Tetragonal LaAg2Ga2 from first principles

LaAg2Ga2 was derived from LaAg2Si2 (I4/mmm) by replacing Si by Ga.

r2SCAN: meta-GGA DFT (VASP), gave the structure
PBEsol: plane-wave DFT (VASP), relaxed for itself
PET-OMat-S: machine-learned potential, relaxed for itself
SCAN+rVV10: meta-GGA DFT (VASP), relaxed for itself

Computing times, on virtual CPUs of a shared AMD EPYC server
Method | k-points | One run
r2SCAN (VASP) | 9×9×9 | not given
r2SCAN (GPAW) | 9×9×9 | 6.9 min on 8 CPUs
PBEsol (VASP) | 9×9×9 | not given
LAK (VASP) | 9×9×9 | not given
SCAN+rVV10 (VASP) | 9×9×9 | not given
PET-OMat-S | n/a | under 1 s on 1 CPU
One run is the wall time to compute the 5-atom cell from scratch, at fixed geometry with those k-points, plus any analysis of its bands, orbitals and charges, which differs between methods.

SCAN+rVV10 is the meta-GGA SCAN with nonlocal correlation for dispersion forces. The density of states is a broadened average over interpolated bands, and can be 20% or more from the value at the Fermi level itself.

The crystal is tetragonal, I4/mmm (No. 139), with a = 4.486 Å, c = 10.454 Å. Its sites are Ga 4e (0, 0, 0.3830); Ag 4d (0, 1/2, 1/4); La 2a (0, 0, 0).

At 0 K, PET-OMat-S finds no imaginary vibration in a supercell of 40 atoms.

Method | Formation energy (eV/atom) | Volume per atom (Å³) | Bulk modulus (GPa) | Density of states at E_F (states/eV per atom)
r2SCAN | −0.468 | 21.04 | n/a | 0.50
PBEsol | −0.446 | 20.38 | n/a | 0.56
PET-OMat-S | −0.422 | 21.55 | 71 | n/a
SCAN+rVV10 | −0.508 | 20.52 | n/a | 0.50

It has no band gap in r2SCAN.